Crystal record: In3Ga2AlPN5 (Cm)

In3Ga2AlPN5 was derived from In3Ga2AlAs6 (Cm; itself made from GaAs by substitution) by replacing As by P, then replacing 83.3% of the P by N in an ordered pattern.

How was it computed?
The DFT code relaxed the cell in PBE, with the DFT code's soft PAW datasets, plane waves to 420 eV, Gaussian smearing of 0.02 eV. A copy was also relaxed with the machine-learned potential PET-MAD-S 1.6 and r2SCAN.

Computing times, on virtual CPUs of a shared Intel Xeon (Granite Rapids) server
Method | k-points | One run
PBE | 7×7×3 | 2.5 min on 1 CPU
r2SCAN | 7×7×3 | 2.3 min on 1 CPU
HSEsol | 4×4×2 | 4.3 min on 2 CPUs
PET-MAD-S 1.6 | n/a | under 1 s on 1 CPU
One run is the wall time to compute the 12-atom cell from scratch, at fixed geometry with those k-points, plus any analysis of its bands, orbitals and charges, which differs between methods.

The formation energy's elemental references include orthorhombic P.

Where are the atoms?
The crystal is monoclinic (Cm). Its primitive cell in extended XYZ format, in Å:
12
Lattice="0 -3.4704 0 6.4799 1.7352 0.0349 -2.2346 0 8.0324" pbc="T T T"
Al 3.089 -1.735 6.386
Ga 0.031 -1.735 5.909
Ga 4.922 -1.735 2.996
P -1.304 0 5.264
N 1.788 -1.735 5.007
N 3.902 0 2.592
N 0.258 0 2.125
N 0.129 -1.735 7.87
N 3.058 0 7.323
In 1.915 0 3.665
In 0.405 -1.735 0.794
In 3.45 0 0.479

Al has 3 N at 1.90 to 1.97 and 1 P at 2.35 Å; In has 4 N at 2.15 to 2.26 Å.

What does the calculation predict?
Method | Formation energy (eV/atom) | Volume per atom (Å³) | Bulk modulus (GPa)
PBE | −0.198 | 15.08 | 125
PET-MAD-S 1.6 | −0.416 | 14.59 | 141
r2SCAN | −0.390 | 14.64 | n/a

It has no band gap in PBE.

What is known of its stability?
At 0 K, PBE finds no imaginary vibration at the zone centre. Its PBE energy of mixing from In3Ga2AlP6 and In3Ga2AlN6 in the Cm structure is +73 meV/atom.